Relaxed structures: VSn2S4Se2

In VSn2S4Se2, the spins of the V atoms were started parallel, alternating in sign from one plane of V to the next, or absent. Indices refer to the conventional cell of the ordered crystal (Cm). The atoms, the lattice and the sizes of the moments relaxed in each state.

VSn2S4Se2 (Cm), spins ferromagnetic, relaxed in r2SCAN+D3(BJ):
{"group": "Cm", "cell": {"a": 13.692, "b": 3.596, "c": 8.669, "beta": 105.07}, "sites": [["S", "2a", 0.1286, 0.5, 0.0228], ["S", "2a", 0.1948, 0.5, 0.6464], ["S", "2a", 0.3818, 0, 0.9772], ["S", "2a", 0.4693, 0.5, 0.7074], ["Se", "2a", 0.0164, 0, 0.2901], ["Se", "2a", 0.3073, 0, 0.3574], ["Sn", "2a", 0.1617, 0.5, 0.3362], ["Sn", "2a", 0.3307, 0, 0.6787], ["V", "2a", 0.0094, 0, 0.9839]]}

VSn2S4Se2 (Cm), spins alternating (001) planes, relaxed in rVV10:
{"group": "Cm", "cell": {"a": 13.666, "b": 3.676, "c": 17.373, "beta": 102.98}, "sites": [["S", "2a", 0.0261, 0, 0.1455], ["S", "2a", 0.0261, 0, 0.6455], ["S", "2a", 0.1146, 0.5, 0.0093], ["S", "2a", 0.1146, 0.5, 0.5093], ["S", "2a", 0.3116, 0, 0.6739], ["S", "2a", 0.3116, 0, 0.1739], ["S", "2a", 0.3694, 0, 0.9909], ["S", "2a", 0.3694, 0, 0.4909], ["Se", "2a", 0.1898, 0.5, 0.3208], ["Se", "2a", 0.1898, 0.5, 0.8208], ["Se", "2a", 0.4881, 0.5, 0.8576], ["Se", "2a", 0.4881, 0.5, 0.3576], ["Sn", "2a", 0.1747, 0.5, 0.6584], ["Sn", "2a", 0.1747, 0.5, 0.1584], ["Sn", "2a", 0.3395, 0, 0.331], ["Sn", "2a", 0.3395, 0, 0.831], ["V", "2a", 0.4861, 0.5, 0.0127], ["V", "2a", 0.4861, 0.5, 0.5126]]}

VSn2S4Se2 (Cm), spins alternating (001) planes, relaxed in r2SCAN+D3(BJ):
{"group": "Cm", "cell": {"a": 13.694, "b": 3.595, "c": 8.666, "beta": 105.05}, "sites": [["S", "2a", 0.0307, 0, 0.2927], ["S", "2a", 0.1181, 0.5, 0.0228], ["S", "2a", 0.3052, 0, 0.3534], ["S", "2a", 0.3714, 0, 0.9773], ["Se", "2a", 0.1928, 0.5, 0.6427], ["Se", "2a", 0.4836, 0.5, 0.7099], ["Sn", "2a", 0.1693, 0.5, 0.3214], ["Sn", "2a", 0.3384, 0, 0.6636], ["V", "2a", 0.4905, 0.5, 0.0162]]}

VSn2S4Se2 (Cm), spins alternating (010) planes, relaxed in rVV10:
{"group": "Cm", "cell": {"a": 13.659, "b": 3.676, "c": 8.688, "beta": 102.97}, "sites": [["S", "2a", 0.1305, 0.5, 0.0181], ["S", "2a", 0.1884, 0.5, 0.6521], ["S", "2a", 0.3852, 0, 0.9815], ["S", "2a", 0.4739, 0.5, 0.7091], ["Se", "2a", 0.0119, 0, 0.2848], ["Se", "2a", 0.3103, 0, 0.3582], ["Sn", "2a", 0.1606, 0.5, 0.3381], ["Sn", "2a", 0.3254, 0, 0.6832], ["V", "2a", 0.0138, 0, 0.9749]]}

VSn2S4Se2 (Cm), spins alternating (010) planes, relaxed in r2SCAN+D3(BJ):
{"group": "Cm", "cell": {"a": 13.693, "b": 3.596, "c": 8.669, "beta": 105.08}, "sites": [["S", "2a", 0.1284, 0.5, 0.0226], ["S", "2a", 0.1949, 0.5, 0.6464], ["S", "2a", 0.3817, 0, 0.9771], ["S", "2a", 0.4693, 0.5, 0.7073], ["Se", "2a", 0.0164, 0, 0.2901], ["Se", "2a", 0.3073, 0, 0.3572], ["Sn", "2a", 0.1617, 0.5, 0.3364], ["Sn", "2a", 0.3309, 0, 0.6787], ["V", "2a", 0.0094, 0, 0.984]]}

VSn2S4Se2 (Cm), no spin, relaxed in rVV10:
{"group": "Cm", "cell": {"a": 13.677, "b": 3.664, "c": 8.709, "beta": 102.72}, "sites": [["S", "2a", 0.1312, 0.5, 0.0159], ["S", "2a", 0.1854, 0.5, 0.6501], ["S", "2a", 0.3867, 0, 0.9829], ["S", "2a", 0.4746, 0.5, 0.7156], ["Se", "2a", 0.0108, 0, 0.2783], ["Se", "2a", 0.3114, 0, 0.3596], ["Sn", "2a", 0.1617, 0.5, 0.3372], ["Sn", "2a", 0.3225, 0, 0.6842], ["V", "2a", 0.0158, 0, 0.9762]]}

VSn2S4Se2 (Cm), no spin, relaxed in r2SCAN+D3(BJ):
{"group": "Cm", "cell": {"a": 13.707, "b": 3.584, "c": 8.637, "beta": 104.53}, "sites": [["S", "2a", 0.1294, 0.5, 0.0205], ["S", "2a", 0.1906, 0.5, 0.6464], ["S", "2a", 0.3849, 0, 0.9794], ["S", "2a", 0.4703, 0.5, 0.7143], ["Se", "2a", 0.0155, 0, 0.2819], ["Se", "2a", 0.3086, 0, 0.3601], ["Sn", "2a", 0.1627, 0.5, 0.3355], ["Sn", "2a", 0.3258, 0, 0.6808], ["V", "2a", 0.012, 0, 0.9811]]}
